Relaxed structures from a DFT study of W on Cd's site in CdS (P63mc)

They can include metastable forms and reference structures, such as a clean host or a free molecule. Learned potentials proposed many of the starting structures, and made any amorphous part.

A periodic cell (Cd23S24W, charge +4), relaxed in r2SCAN+rVV10:
48
Lattice="8.2872 0 -6.7361 -4.1436 7.1769 -6.7361 4.1436 7.1769 6.7361" pbc="T T T"
Cd 1.942 8.28 -10.073
S 4.136 4.776 -7.595
S 2.081 8.361 -7.598
S 6.206 8.404 -7.604
Cd 3.994 2.479 -6.671
Cd 2.081 5.984 -6.701
Cd 6.042 6.084 -6.708
Cd 4.134 9.572 -6.716
Cd 8.275 9.566 -6.7
Cd 0.157 9.658 -6.698
Cd 6.199 12.972 -6.71
S 8.292 2.387 -4.527
S 4.162 2.432 -4.17
S -2.097 5.98 -4.163
S 2.077 6.017 -4.168
S 6.212 5.985 -4.237
S 0.009 9.584 -4.225
S 4.148 9.581 -4.207
S 8.266 9.557 -4.166
S 6.23 13.163 -4.235
Cd 0.023 4.782 -3.579
Cd 4.144 4.837 -3.372
Cd 8.263 4.938 -3.351
Cd 2.095 8.409 -3.36
Cd 6.185 8.376 -3.363
Cd 0.054 11.948 -3.36
Cd 4.178 11.945 -3.359
Cd 8.259 11.939 -3.375
Cd -1.911 8.314 -3.343
S 4.136 4.783 -0.857
S 8.258 4.771 -0.872
S 6.236 8.333 -0.831
S 2.028 8.355 -0.829
S -0.005 11.956 -0.846
S 4.158 11.994 -0.827
S 1.806 1.339 -0.738
S -0.012 4.476 -0.735
S 10.612 8.526 -0.721
Cd 4.14 9.562 -0.084
W 0.014 2.386 0.003
Cd 6.208 5.963 0.034
Cd 2.222 6.051 0.075
Cd 2.061 12.972 0.075
S 4.143 9.562 2.499
S 2.098 5.94 2.574
S 6.249 5.964 2.568
Cd 2.063 8.372 3.162
Cd 6.22 8.363 3.152

A periodic cell (Cd23S24W, charge +2, atomic moments summing to 1.7 μB), relaxed in r2SCAN+rVV10:
48
Lattice="8.2872 0 -6.7361 -4.1436 7.1769 -6.7361 4.1436 7.1769 6.7361" pbc="T T T"
Cd 2.038 8.338 -10.118
S 4.123 4.778 -7.577
S 2.063 8.379 -7.599
S 6.204 8.365 -7.602
Cd 4.102 2.429 -6.692
Cd 2.058 5.987 -6.724
Cd 6.148 5.994 -6.738
Cd 8.281 9.548 -6.723
Cd 4.139 9.568 -6.723
Cd 6.224 13.091 -6.736
S 8.291 2.393 -4.452
S 4.145 2.405 -4.168
S -2.074 5.973 -4.166
S 2.061 5.993 -4.186
S 6.211 5.986 -4.226
S 0.01 9.579 -4.22
S 4.149 9.578 -4.2
S 8.293 9.557 -4.185
S 6.226 13.158 -4.223
Cd 0.015 4.763 -3.435
Cd 4.14 4.814 -3.379
Cd 8.275 4.846 -3.385
Cd -2.008 8.359 -3.384
Cd 2.084 8.386 -3.369
Cd 6.212 8.376 -3.371
Cd 8.273 11.945 -3.371
Cd 0.034 11.955 -3.368
Cd 4.156 11.965 -3.37
S 8.287 4.783 -0.866
S 1.876 1.299 -0.756
S 0.002 4.564 -0.764
S 4.146 4.79 -0.848
S 2.051 8.338 -0.833
S 6.246 8.361 -0.835
S 10.533 8.479 -0.764
S 0 11.943 -0.838
S 4.124 11.989 -0.833
Cd 4.143 9.564 -0.064
W -0.01 2.389 -0.023
Cd 4.184 2.434 0.003
Cd 2.132 5.986 0.045
Cd 6.217 5.977 0.012
Cd 2.045 13.094 0.047
S 6.229 5.989 2.55
S 4.15 9.568 2.493
S 2.089 5.976 2.567
Cd 2.092 8.39 3.297
Cd 6.202 8.379 3.303

A periodic cell (Cd23S24W), relaxed in r2SCAN+rVV10:
48
Lattice="8.2872 0 -6.7361 -4.1436 7.1769 -6.7361 4.1436 7.1769 6.7361" pbc="T T T"
Cd 4.138 4.793 -10.095
Cd 6.181 8.399 -10.128
S 4.118 4.77 -7.559
S 2.064 8.371 -7.58
S 6.208 8.352 -7.581
Cd 6.199 5.956 -6.754
Cd 4.166 2.372 -6.708
Cd -2.087 6.006 -6.692
Cd 2.055 5.984 -6.715
Cd -0.018 9.545 -6.727
Cd 4.139 9.554 -6.72
Cd 8.276 9.555 -6.726
S 8.282 2.415 -4.409
S 4.15 2.395 -4.164
S -2.055 5.979 -4.156
S 2.072 5.98 -4.176
S 6.216 5.985 -4.213
S 0.002 9.572 -4.182
S 4.144 9.578 -4.184
S 8.296 9.567 -4.183
S 6.221 13.165 -4.213
Cd 6.255 1.211 -3.386
Cd 8.284 4.787 -3.393
Cd 2.071 8.372 -3.351
Cd 6.218 8.373 -3.366
Cd 4.156 11.976 -3.361
Cd 2.073 1.213 -3.329
Cd 0.015 4.769 -3.328
Cd 4.152 4.793 -3.345
Cd 0.027 11.956 -3.343
S 8.292 4.77 -0.854
S 1.902 1.291 -0.754
S 0 4.603 -0.753
S 4.145 4.773 -0.808
S 2.056 8.334 -0.811
S 6.238 8.359 -0.829
S 10.503 8.454 -0.786
S 0.007 11.956 -0.807
S 4.111 11.981 -0.821
W -0.02 2.39 -0.032
Cd 2.07 5.946 0.04
Cd 6.218 5.968 0.016
Cd 10.353 5.992 -0.02
Cd 4.145 9.559 -0.035
S 4.162 9.575 2.507
S 2.089 5.992 2.583
S 6.224 5.999 2.557
Cd 2.098 8.404 3.368

A periodic cell (Cd23S24W, atomic moments summing to 1.5 μB), relaxed in r2SCAN+rVV10:
48
Lattice="8.2872 0 -6.7361 -4.1436 7.1769 -6.7361 4.1436 7.1769 6.7361" pbc="T T T"
Cd 6.171 8.406 -10.16
Cd 4.14 4.784 -10.1
Cd 2.121 8.378 -10.13
S 4.139 4.758 -7.564
S 2.063 8.371 -7.593
S 6.178 8.387 -7.629
Cd 6.176 6.008 -6.751
Cd 4.166 2.37 -6.698
Cd 2.074 5.979 -6.734
Cd 8.256 9.545 -6.734
Cd 0.003 9.557 -6.747
Cd 4.124 9.582 -6.724
S 8.259 2.442 -4.488
S 4.159 2.397 -4.156
S -2.069 5.99 -4.182
S 2.067 5.987 -4.192
S 6.213 5.994 -4.219
S -0.013 9.571 -4.211
S 4.142 9.576 -4.193
S 8.303 9.561 -4.186
S 6.23 13.165 -4.228
Cd 0.009 4.791 -3.359
Cd 4.15 4.807 -3.362
Cd 8.277 4.787 -3.394
Cd 2.065 8.38 -3.37
Cd 6.216 8.379 -3.361
Cd 0.021 11.952 -3.361
Cd 4.167 11.973 -3.371
S 8.282 4.798 -0.86
S 1.954 1.212 -0.798
S -0.026 4.629 -0.765
S 4.107 4.775 -0.822
S 2.036 8.332 -0.83
S 6.244 8.354 -0.825
S 10.542 8.477 -0.767
S -0.008 11.946 -0.826
S 4.147 11.952 -0.835
W 0.065 2.39 -0.098
Cd 6.193 5.96 0.002
Cd 10.356 5.98 -0.023
Cd 4.139 9.538 -0.044
Cd 2.072 13.096 0.02
Cd 2.064 5.971 0.054
S 6.225 5.982 2.547
S 4.155 9.586 2.51
S 2.083 5.994 2.583
Cd 6.217 8.376 3.329
Cd 2.101 8.396 3.371

A periodic cell (Cd23S24W, atomic moments summing to 3 μB), relaxed in r2SCAN+rVV10:
48
Lattice="8.2872 0 -6.7361 -4.1436 7.1769 -6.7361 4.1436 7.1769 6.7361" pbc="T T T"
Cd 4.157 4.79 -10.107
S 4.152 4.771 -7.566
S 2.086 8.36 -7.625
S 6.208 8.366 -7.636
W 8.14 2.319 -6.873
Cd 6.243 5.967 -6.78
Cd -2.072 6.021 -6.718
Cd 2.08 5.983 -6.739
Cd 4.146 9.538 -6.73
Cd 8.265 9.559 -6.743
Cd 6.181 13.059 -6.749
S 8.274 2.393 -4.494
S 4.145 2.411 -4.166
S -2.046 5.993 -4.172
S 2.081 5.998 -4.193
S 6.234 5.993 -4.241
S 0.023 9.591 -4.227
S 4.16 9.582 -4.199
S 8.295 9.571 -4.196
S 6.232 13.155 -4.218
Cd 6.251 1.208 -3.426
Cd 4.169 4.821 -3.367
Cd 8.291 4.755 -3.433
Cd -2.079 8.425 -3.441
Cd 2.084 8.394 -3.362
Cd 6.223 8.37 -3.364
Cd 0.037 11.967 -3.357
Cd 2.089 1.204 -3.319
Cd 0.027 4.803 -3.329
Cd 4.168 11.971 -3.348
S 8.255 4.735 -0.894
S 4.147 4.79 -0.832
S 10.303 8.343 -0.779
S 2.057 8.37 -0.826
S 6.18 8.353 -0.828
S 0.02 11.965 -0.819
S 4.135 11.977 -0.812
S 1.963 1.304 -0.745
S 0.058 4.646 -0.743
Cd 4.175 2.392 -0.033
Cd 2.099 5.991 0.029
Cd 6.223 5.961 0.013
Cd 4.122 9.578 0.014
Cd 8.202 9.582 0.042
S 2.096 5.984 2.568
S 6.245 6.005 2.557
S 4.158 9.582 2.57
Cd 2.075 8.379 3.363

A periodic cell (Cd23S24W, charge -2), relaxed in r2SCAN+rVV10:
48
Lattice="8.2872 0 -6.7361 -4.1436 7.1769 -6.7361 4.1436 7.1769 6.7361" pbc="T T T"
Cd 4.155 4.8 -10.08
Cd 6.152 8.453 -10.147
S 2.064 8.371 -7.602
S 6.185 8.373 -7.607
S 4.138 4.763 -7.544
Cd 6.233 5.977 -6.752
Cd -0.019 9.537 -6.753
Cd -2.066 5.976 -6.715
Cd 2.063 5.98 -6.745
Cd 4.13 9.58 -6.725
Cd 8.254 9.553 -6.733
S 8.27 2.391 -4.532
S 4.152 2.405 -4.178
S -2.065 6.015 -4.172
S 2.077 5.992 -4.199
S 6.233 5.983 -4.205
S 0.005 9.579 -4.21
S 4.154 9.577 -4.187
S 8.306 9.582 -4.187
S 6.237 13.171 -4.201
Cd 2.083 1.195 -3.366
Cd 6.275 1.235 -3.409
Cd 8.29 4.7 -3.391
Cd 0.003 4.802 -3.359
Cd 4.161 4.808 -3.358
Cd 2.072 8.384 -3.363
Cd 6.232 8.371 -3.369
Cd 0.007 11.962 -3.35
Cd 4.164 11.981 -3.372
S 1.935 1.241 -0.803
S -0.007 4.602 -0.8
S 4.082 4.769 -0.818
S 8.286 4.793 -0.845
S 2.041 8.336 -0.828
S 6.236 8.334 -0.83
S 10.52 8.476 -0.788
S 4.135 11.945 -0.835
S 0.002 11.953 -0.815
W 0.025 2.382 -0.133
Cd 6.181 5.93 -0.006
Cd 10.352 6.017 -0.017
Cd 4.141 9.534 -0.035
Cd 8.308 9.532 0.014
Cd 2.007 5.96 0.054
S 6.22 5.98 2.538
S 4.171 9.59 2.506
S 2.072 5.998 2.592
Cd 2.102 8.403 3.386

A periodic cell (Cd23S24W, charge -1, atomic moments summing to 0.8 μB), relaxed in r2SCAN+rVV10:
48
Lattice="8.2872 0 -6.7361 -4.1436 7.1769 -6.7361 4.1436 7.1769 6.7361" pbc="T T T"
Cd 4.143 4.795 -10.087
Cd 6.179 8.419 -10.13
S 2.066 8.362 -7.587
S 6.204 8.374 -7.594
S 4.122 4.754 -7.55
Cd 4.158 2.364 -6.705
Cd -2.057 5.976 -6.696
Cd 2.055 5.974 -6.718
Cd 6.174 5.991 -6.742
Cd 0.001 9.53 -6.72
Cd 4.136 9.558 -6.711
Cd 8.272 9.559 -6.722
S 8.289 2.385 -4.512
S 4.159 2.398 -4.167
S -2.058 5.99 -4.157
S 2.075 5.984 -4.173
S 6.23 5.969 -4.205
S 0.012 9.57 -4.185
S 4.157 9.568 -4.178
S 8.307 9.571 -4.176
S 6.233 13.175 -4.207
Cd 2.098 1.184 -3.354
Cd 6.271 1.228 -3.391
Cd 8.287 4.731 -3.394
Cd 0.01 4.771 -3.37
Cd 6.232 8.363 -3.364
Cd 4.176 11.969 -3.357
Cd 4.157 4.798 -3.343
Cd 2.081 8.378 -3.339
Cd 0.028 11.952 -3.339
S 8.291 4.767 -0.861
S 1.916 1.26 -0.778
S -0.021 4.644 -0.773
S 4.111 4.751 -0.804
S 2.051 8.325 -0.802
S 6.253 8.326 -0.827
S 10.531 8.47 -0.777
S 4.133 11.942 -0.822
S 0.011 11.964 -0.804
W 0.018 2.424 -0.112
Cd 6.204 5.93 0.01
Cd 10.349 5.988 -0.013
Cd 4.158 9.527 -0.03
Cd 2.06 5.954 0.068
S 4.179 9.562 2.52
S 2.083 5.985 2.604
S 6.235 5.976 2.554
Cd 2.101 8.4 3.376

A periodic cell (Cd23S24W, charge +1, atomic moments summing to 0.9 μB), relaxed in r2SCAN+rVV10:
48
Lattice="8.2872 0 -6.7361 -4.1436 7.1769 -6.7361 4.1436 7.1769 6.7361" pbc="T T T"
Cd 2.09 8.357 -10.123
S 4.129 4.768 -7.57
S 2.062 8.378 -7.592
S 6.192 8.359 -7.612
Cd 6.187 5.974 -6.754
Cd 4.149 2.393 -6.694
Cd 2.065 5.985 -6.732
Cd 8.265 9.545 -6.733
Cd 4.136 9.57 -6.725
Cd 6.218 13.133 -6.748
S 8.266 2.413 -4.423
S 4.15 2.396 -4.155
S -2.063 5.977 -4.169
S 2.068 5.988 -4.194
S 6.221 5.986 -4.224
S -0.005 9.578 -4.221
S 4.146 9.578 -4.195
S 8.296 9.557 -4.192
S 6.225 13.157 -4.225
Cd 0.023 4.77 -3.376
Cd 4.15 4.808 -3.374
Cd 8.289 4.806 -3.397
Cd -2.067 8.382 -3.406
Cd 2.069 8.382 -3.378
Cd 6.216 8.373 -3.37
Cd 0.025 11.956 -3.366
Cd 4.157 11.971 -3.37
Cd 8.281 11.951 -3.37
S 8.29 4.788 -0.864
S 1.921 1.269 -0.769
S -0.002 4.591 -0.772
S 4.145 4.793 -0.838
S 2.042 8.335 -0.838
S 6.244 8.371 -0.832
S 10.513 8.466 -0.78
S -0.006 11.945 -0.831
S 4.121 11.985 -0.832
Cd 4.136 9.56 -0.059
W 0.01 2.377 -0.037
Cd 4.149 2.408 -0.018
Cd 2.096 5.97 0.031
Cd 6.218 5.983 0.009
Cd 2.046 13.128 0.035
S 4.145 9.577 2.493
S 2.088 5.985 2.559
S 6.225 5.997 2.552
Cd 2.093 8.388 3.346
Cd 6.2 8.39 3.335

A periodic cell (Cd23S24W, charge +1, atomic moments summing to 2.4 μB), relaxed in r2SCAN+rVV10:
48
Lattice="8.2872 0 -6.7361 -4.1436 7.1769 -6.7361 4.1436 7.1769 6.7361" pbc="T T T"
S 4.127 4.776 -7.571
S 2.061 8.375 -7.615
S 6.178 8.412 -7.629
Cd 6.228 13.133 -6.764
Cd 4.146 2.407 -6.711
Cd 2.063 5.984 -6.729
Cd 6.136 6.047 -6.743
Cd 8.265 9.54 -6.724
Cd 4.118 9.587 -6.723
S 8.292 2.434 -4.462
S 4.152 2.408 -4.175
S -2.067 5.982 -4.168
S 2.054 5.992 -4.185
S 6.206 6 -4.22
S 0.002 9.572 -4.232
S 4.147 9.577 -4.196
S 8.304 9.558 -4.18
S 6.234 13.171 -4.234
Cd 6.226 1.194 -3.41
Cd 0.005 4.78 -3.367
Cd 4.142 4.817 -3.372
Cd 8.265 4.81 -3.39
Cd -2.069 8.393 -3.418
Cd 2.073 8.387 -3.364
Cd 6.216 8.383 -3.357
Cd 0.024 11.95 -3.365
Cd 4.17 11.971 -3.374
Cd 8.28 11.955 -3.369
S 8.285 4.796 -0.864
S 1.952 1.156 -0.789
S 4.107 4.773 -0.834
S 2.046 8.334 -0.825
S 6.252 8.352 -0.82
S 10.537 8.473 -0.757
S 0.001 11.933 -0.833
S 4.159 11.942 -0.839
S -0.071 4.673 -0.735
W 0.067 2.403 -0.081
Cd 4.15 2.387 -0.021
Cd 6.196 5.954 0
Cd 4.146 9.537 -0.036
Cd 2.08 13.049 0.039
Cd 2.074 5.975 0.054
S 6.229 5.975 2.541
S 4.161 9.578 2.523
S 2.081 5.985 2.582
Cd 6.223 8.361 3.323
Cd 2.099 8.389 3.355

A periodic cell (Cd23S24W, charge +3, atomic moments summing to 0.8 μB), relaxed in r2SCAN+rVV10:
48
Lattice="8.2872 0 -6.7361 -4.1436 7.1769 -6.7361 4.1436 7.1769 6.7361" pbc="T T T"
Cd 2.013 8.309 -10.108
S 4.129 4.771 -7.586
S 2.068 8.369 -7.604
S 6.2 8.371 -7.595
Cd 4.055 2.448 -6.673
Cd 2.069 5.983 -6.722
Cd 6.107 6.017 -6.719
Cd 8.277 9.547 -6.71
Cd 4.132 9.57 -6.723
Cd 6.218 13.019 -6.722
S 8.295 2.385 -4.492
S 4.157 2.414 -4.16
S -2.074 5.963 -4.167
S 2.077 6.002 -4.188
S 6.217 5.981 -4.224
S 0.018 9.58 -4.234
S 4.159 9.578 -4.207
S 8.292 9.552 -4.178
S 6.233 13.154 -4.232
Cd 0.037 4.762 -3.502
Cd 4.146 4.825 -3.374
Cd 8.284 4.886 -3.378
Cd -1.924 8.315 -3.35
Cd 2.1 8.393 -3.377
Cd 6.211 8.373 -3.37
Cd 8.272 11.937 -3.375
Cd 0.045 11.95 -3.369
Cd 4.172 11.951 -3.362
S 4.15 4.79 -0.851
S 8.275 4.779 -0.874
S -0.023 4.519 -0.763
S 2.039 8.349 -0.844
S 6.244 8.35 -0.835
S 10.572 8.517 -0.764
S -0.001 11.94 -0.846
S 4.142 11.983 -0.831
S 1.842 1.304 -0.725
Cd 4.144 9.558 -0.076
W -0.003 2.39 -0.017
Cd 4.224 2.451 0.004
Cd 6.22 5.976 0.025
Cd 2.189 6.028 0.055
Cd 2.054 13.04 0.054
S 4.155 9.56 2.49
S 2.1 5.964 2.56
S 6.243 5.976 2.561
Cd 6.216 8.371 3.234
Cd 2.092 8.382 3.254

A periodic cell (Cd47S48W, charge +4), relaxed in r2SCAN+rVV10:
96
Lattice="0 0 13.4722 12.4308 7.1769 0 0 14.3539 0" pbc="T T T"
Cd 6.209 5.983 0.001
Cd 6.211 13.152 0.003
Cd 10.172 13.265 0.049
Cd 12.426 16.749 0.001
Cd 4.333 16.85 0.047
Cd 10.352 20.123 0.05
Cd 2.251 6.089 0.059
Cd 8.113 9.672 0.06
Cd 2.068 12.949 0.059
S 0.004 2.393 2.204
S 4.153 2.422 2.527
S 2.094 5.972 2.537
S 6.225 5.989 2.517
S 0.005 9.564 2.517
S 4.147 9.574 2.48
S 8.289 9.598 2.538
S 2.051 13.145 2.537
S 6.208 13.163 2.518
S 10.334 13.15 2.528
S 8.292 16.745 2.477
S 10.38 20.319 2.529
Cd 4.187 4.811 3.414
Cd 10.184 8.268 3.434
Cd 2.089 8.407 3.364
Cd 6.185 8.373 3.364
Cd -0.001 11.916 3.416
Cd 4.163 11.938 3.367
Cd 8.246 11.99 3.417
Cd 12.426 12.168 3.432
Cd 2.261 15.451 3.436
Cd 6.253 15.548 3.361
Cd 10.352 15.583 3.361
Cd 8.268 19.112 3.359
S 2.069 1.202 5.913
S 0 4.779 5.91
S 4.144 4.785 5.922
S 2.077 8.37 5.88
S 6.219 8.38 5.881
S 10.365 8.375 5.912
S -0.001 11.964 5.924
S 4.139 11.961 5.883
S 8.291 11.963 5.925
S 10.359 15.545 5.879
S 6.213 15.555 5.878
S 8.293 19.14 5.877
Cd 0 2.393 6.71
Cd 2.089 6.001 6.719
Cd 6.23 5.991 6.694
Cd 0.002 9.554 6.694
Cd 4.145 9.569 6.706
Cd 8.263 9.575 6.722
Cd 2.081 13.135 6.721
Cd 6.203 13.166 6.695
Cd 10.345 13.179 6.726
Cd 8.288 16.747 6.693
Cd 4.173 16.753 6.724
Cd 10.35 20.309 6.726
S 6.234 5.991 9.227
S 0.007 9.552 9.227
S 4.149 9.569 9.241
S 6.205 13.165 9.228
S 8.292 16.746 9.231
S 0.007 2.391 9.271
S 2.09 5.995 9.274
S 8.275 9.573 9.278
S 2.081 13.141 9.276
S 10.354 13.168 9.28
S 4.167 16.752 9.279
S 10.358 20.316 9.281
Cd 0.009 4.811 9.87
Cd 10.34 8.359 9.864
Cd 2.102 15.535 9.87
Cd 4.182 4.806 10.018
Cd 0.006 11.922 10.019
Cd 8.258 11.981 10.019
Cd 6.249 15.537 10.048
Cd 10.36 15.581 10.045
Cd 8.264 19.118 10.048
Cd 2.08 8.402 10.055
Cd 6.194 8.362 10.055
Cd 4.171 11.944 10.053
S 4.136 4.784 12.568
S 8.266 4.801 12.592
S 2.048 8.381 12.598
S 6.226 8.357 12.598
S -0.001 11.966 12.569
S 4.151 11.977 12.597
S 8.286 11.958 12.569
S 6.214 15.523 12.593
S 10.379 15.554 12.591
S 1.812 1.348 12.75
S 0.001 4.49 12.744
S 10.613 8.518 12.733
Cd 4.144 9.568 13.429
Cd 8.287 16.747 13.425
W 12.419 9.569 13.46

A periodic cell (Cd47S48W, charge +2, atomic moments summing to 1.7 μB), relaxed in r2SCAN+rVV10:
96
Lattice="0 0 13.4722 12.4308 7.1769 0 0 14.3539 0" pbc="T T T"
Cd 4.189 2.437 0.017
Cd 2.135 5.994 0.032
Cd 6.22 5.983 0.006
Cd 8.242 9.613 0.032
Cd 2.046 13.088 0.034
Cd 6.204 13.154 0.007
Cd 10.288 13.17 0.016
Cd 12.426 16.734 0.007
Cd 10.373 20.266 0.018
S 0.003 2.392 2.288
S 4.146 2.409 2.529
S 2.085 5.97 2.54
S 6.225 5.985 2.533
S 0.003 9.561 2.534
S 4.146 9.569 2.522
S 8.295 9.583 2.541
S 10.347 13.149 2.529
S 2.059 13.154 2.543
S 6.21 13.16 2.535
S 8.29 16.745 2.515
S 10.376 20.326 2.53
Cd 4.171 4.797 3.396
Cd 10.312 8.336 3.361
Cd 2.08 8.384 3.378
Cd 6.207 8.373 3.377
Cd 0 11.934 3.398
Cd 4.152 11.951 3.38
Cd 8.267 11.976 3.397
Cd 12.427 12.026 3.361
Cd 2.133 15.524 3.362
Cd 6.23 15.55 3.372
Cd 10.356 15.559 3.372
Cd 8.285 19.128 3.372
S 2.062 1.204 5.875
S 0 4.77 5.874
S 4.143 4.782 5.922
S 2.075 8.367 5.906
S 6.22 8.378 5.906
S 10.373 8.379 5.874
S 0 11.963 5.923
S 4.138 11.962 5.908
S 8.291 11.961 5.923
S 10.359 15.541 5.902
S 6.211 15.553 5.902
S 8.295 19.14 5.902
Cd 0.002 2.392 6.711
Cd 2.071 5.981 6.727
Cd 6.222 5.983 6.724
Cd 10.358 5.982 6.732
Cd 0 9.562 6.725
Cd 4.144 9.569 6.736
Cd 8.29 9.566 6.727
Cd 2.073 13.16 6.728
Cd 6.211 13.16 6.725
Cd 10.363 13.157 6.732
Cd 4.145 16.743 6.732
Cd 8.288 16.745 6.724
S 0.006 2.391 9.257
S 2.068 5.976 9.28
S 6.225 5.985 9.262
S 10.362 5.991 9.285
S 0.004 9.561 9.262
S 4.147 9.568 9.277
S 8.299 9.562 9.281
S 10.372 13.149 9.285
S 2.075 13.166 9.281
S 6.211 13.159 9.262
S 4.139 16.741 9.285
S 8.291 16.744 9.266
Cd 2.071 1.195 10.038
Cd 0.008 4.778 10.038
Cd 10.367 8.378 10.036
Cd 4.161 4.793 10.062
Cd 2.076 8.378 10.088
Cd 6.213 8.37 10.088
Cd 0.003 11.944 10.062
Cd 4.151 11.956 10.088
Cd 8.276 11.967 10.061
Cd 6.227 15.546 10.081
Cd 10.361 15.556 10.079
Cd 8.284 19.131 10.079
S 4.144 4.786 12.607
S 8.297 4.802 12.625
S 2.057 8.347 12.633
S 6.24 8.375 12.632
S 4.122 11.98 12.633
S 8.277 11.957 12.606
S 6.188 15.543 12.626
S 10.367 15.524 12.625
S 12.428 19.13 12.607
S 1.891 1.293 12.713
S 10.539 8.476 12.711
S 12.429 11.752 12.712
W 0.001 2.39 13.448
Cd 4.141 9.566 13.461
Cd 8.283 16.742 13.455

A periodic cell (Cd47S48W, atomic moments summing to 3 μB), relaxed in r2SCAN+rVV10:
96
Lattice="0 0 13.4722 12.4308 7.1769 0 0 14.3539 0" pbc="T T T"
Cd 4.173 2.433 0.013
Cd 8.188 9.609 0.023
Cd 2.042 13.211 0.004
Cd 10.341 20.295 0.012
S 0.032 2.356 2.281
S 2.078 5.961 2.515
S 6.224 5.98 2.522
S 0.005 9.576 2.521
S 4.138 9.569 2.515
S 8.303 9.564 2.539
S 6.22 13.148 2.526
S 10.382 13.127 2.501
S 2.073 13.166 2.532
S 8.302 16.729 2.515
S 4.165 16.752 2.539
S 10.368 20.336 2.533
Cd 2.081 1.211 3.342
Cd 0.018 4.728 3.307
Cd 2.069 8.36 3.346
Cd 10.403 8.385 3.336
Cd 10.377 15.526 3.338
Cd 4.156 4.79 3.373
Cd 6.209 8.373 3.352
Cd 0.01 11.96 3.377
Cd 4.143 11.957 3.363
Cd 8.297 11.966 3.36
Cd 6.232 15.54 3.364
Cd 8.288 19.122 3.351
S 0 4.76 5.844
S 2.067 1.202 5.874
S 4.143 4.779 5.908
S 2.067 8.362 5.883
S 6.201 8.375 5.886
S 10.371 8.379 5.87
S 0.01 11.965 5.912
S 4.128 11.966 5.901
S 8.289 11.97 5.893
S 10.364 15.537 5.877
S 6.209 15.551 5.901
S 8.288 19.132 5.887
Cd 0.007 2.39 6.731
Cd 4.133 2.385 6.741
Cd 2.056 5.969 6.709
Cd 6.218 5.982 6.715
Cd 10.357 5.984 6.708
Cd 4.129 9.57 6.725
Cd 8.283 9.567 6.687
Cd 10.377 13.146 6.714
Cd 6.209 13.155 6.716
Cd 8.294 16.736 6.71
Cd 12.429 16.74 6.714
Cd 2.071 13.179 6.752
S 8.26 9.577 9.232
S 4.123 2.382 9.284
S 2.058 5.972 9.257
S 6.221 5.987 9.254
S 0 9.575 9.255
S 4.127 9.581 9.265
S 12.421 9.566 9.263
S 2.071 13.201 9.297
S 6.207 13.158 9.256
S 10.373 13.154 9.259
S 8.29 16.737 9.254
S 10.354 20.324 9.253
Cd 10.326 8.371 10.003
Cd 4.149 4.79 10.063
Cd 2.065 8.367 10.086
Cd 6.198 8.377 10.086
Cd 0.007 11.964 10.075
Cd 4.138 11.971 10.098
Cd 8.284 11.968 10.06
Cd 12.429 11.955 10.101
Cd 6.216 15.55 10.079
Cd 10.364 15.552 10.088
Cd 8.28 19.127 10.085
Cd 2.051 1.226 10.162
S 4.16 4.796 12.604
S 2.03 8.338 12.624
S 6.168 8.387 12.625
S 10.304 8.392 12.598
S 4.101 12 12.639
S 8.282 11.966 12.606
S 6.195 15.541 12.62
S 10.378 15.503 12.628
S 8.283 19.116 12.626
S 12.428 19.165 12.621
S 1.94 1.354 12.749
S 0.028 4.557 12.684
W 12.265 9.462 13.353
Cd 10.384 13.104 13.441
Cd 8.291 16.705 13.449
Cd 2.079 5.941 13.456
Cd 6.226 5.991 13.46
Cd 4.079 9.586 13.45
Cd 6.208 13.153 13.463
Cd 12.421 16.765 13.458

A periodic cell (Cd47S48W, charge +1, atomic moments summing to 2.4 μB), relaxed in r2SCAN+rVV10:
96
Lattice="0 0 13.4722 12.4308 7.1769 0 0 14.3539 0" pbc="T T T"
Cd 2.056 5.968 0.024
Cd 8.319 9.59 0
Cd 2.078 13.02 0.031
Cd 6.203 13.149 -0.001
Cd 10.262 13.225 0.022
Cd 12.423 16.728 0.003
S 0.021 2.437 2.259
S 4.134 2.399 2.519
S 2.071 5.976 2.544
S 6.211 5.982 2.532
S 10.373 5.992 2.51
S 0 9.565 2.535
S 4.148 9.564 2.53
S 8.3 9.579 2.526
S 2.063 13.15 2.545
S 6.208 13.161 2.532
S 10.333 13.172 2.543
S 8.279 16.759 2.522
Cd 2.061 1.201 3.314
Cd 10.378 8.383 3.305
Cd 12.408 11.984 3.336
Cd 4.151 4.786 3.381
Cd 8.292 4.797 3.36
Cd 2.075 8.379 3.376
Cd 6.221 8.373 3.369
Cd 4.148 11.953 3.373
Cd 8.27 11.968 3.384
Cd 6.213 15.554 3.361
Cd 10.348 15.569 3.373
Cd 12.421 19.127 3.377
S 2.05 1.209 5.849
S 10.389 8.389 5.842
S 4.137 4.781 5.915
S 8.295 4.797 5.896
S 2.075 8.364 5.909
S 6.227 8.376 5.904
S 12.427 11.946 5.867
S 4.14 11.958 5.905
S 8.29 11.957 5.917
S 10.355 15.546 5.907
S 6.205 15.555 5.896
S 12.423 19.141 5.909
Cd 0.003 2.397 6.74
Cd 4.128 2.384 6.724
Cd 2.058 5.972 6.733
Cd 6.215 5.981 6.725
Cd 10.359 6.003 6.724
Cd 0.001 9.566 6.724
Cd 4.148 9.564 6.734
Cd 8.309 9.559 6.723
Cd 2.069 13.169 6.703
Cd 6.213 13.16 6.721
Cd 10.366 13.154 6.73
Cd 8.281 16.753 6.716
S 0.02 2.402 9.287
S 2.053 5.967 9.285
S 6.211 5.976 9.264
S 10.363 6 9.275
S 0.008 9.562 9.26
S 4.151 9.555 9.274
S 8.313 9.553 9.276
S 2.079 13.153 9.252
S 6.218 13.155 9.259
S 10.371 13.152 9.278
S 4.132 16.735 9.277
S 8.284 16.751 9.257
Cd 4.144 4.784 10.084
Cd 8.286 4.786 10.083
Cd 2.075 8.37 10.097
Cd 6.226 8.367 10.095
Cd 10.382 8.38 10.1
Cd 0.004 11.953 10.066
Cd 4.152 11.95 10.082
Cd 8.284 11.959 10.074
Cd 12.423 11.967 10.125
Cd 2.08 15.524 10.081
Cd 6.223 15.545 10.082
Cd 10.357 15.558 10.075
S 4.105 4.766 12.628
S 8.295 4.829 12.626
S 2.061 8.34 12.64
S 6.268 8.36 12.636
S 4.158 11.919 12.622
S 8.273 11.96 12.614
S 6.187 15.546 12.627
S 10.334 15.579 12.617
S 12.425 19.113 12.606
S 10.557 8.477 12.705
S 12.328 11.873 12.74
S 1.971 15.471 12.695
W 0.099 2.409 13.372
Cd 6.191 5.967 13.47
Cd 4.163 9.524 13.466
Cd 4.131 16.736 13.465
Cd 8.26 16.778 13.458
Cd 10.39 20.334 13.452
